Orthorhombic LaSn4 from first principles

This crystal was built from SrSn4 (Cmcm) by replacing Sr by La.

How was it computed?
Structure relaxed by PBEsol in the program VASP. Relaxed separately: the machine-learned potential MACE-MPA-0.

Computing times, on virtual CPUs of a shared server
Method | k-points | One run
PBEsol (VASP) | 7×5×7 | 2.5 min on 6 CPUs
r2SCAN (VASP) | 7×5×7 | 3.4 min on 12 CPUs
MACE-MPA-0 | n/a | under 1 s on 1 CPU
One run is the wall time to compute the 10-atom cell from scratch, at fixed geometry with those k-points, plus any analysis of its bands, orbitals and charges, which differs between methods.

The density of states is a broadened average over interpolated bands, and can be 20% or more from the value at the Fermi level itself.

Where are the atoms?
The crystal is orthorhombic (Cmcm). Its primitive cell in JSON:
{"lattice_angstrom": [[4.6522, 0.0, 0.0], [0.0, 0.0, 6.781], [2.3261, -8.529, 0.0]], "species": ["La", "La", "Sn", "Sn", "Sn", "Sn", "Sn", "Sn", "Sn", "Sn"], "fractional": [[0.394, 0.25, 0.2121], [0.606, 0.75, 0.7879], [0.1957, 0.0354, 0.6087], [0.8043, 0.9646, 0.3913], [0.8043, 0.5354, 0.3913], [0.1957, 0.4646, 0.6087], [0.5936, 0.25, 0.8128], [0.4064, 0.75, 0.1872], [0.0, 0.0, 0.0], [0.0, 0.5, 0.0]]}

What is known of its stability?
At 0 K, MACE-MPA-0 finds no imaginary vibration in a supercell of 40 atoms.

What does the calculation predict?
Property | PBEsol | MACE-MPA-0
Formation energy (eV/atom) | −0.513 | −0.454
Volume per atom (Å³) | 26.91 | 28.08
Bulk modulus (GPa) | n/a | 51
Density of states within 0.4 eV of E_F (states/eV per atom) | 0.53 | n/a

It has no band gap in PBEsol.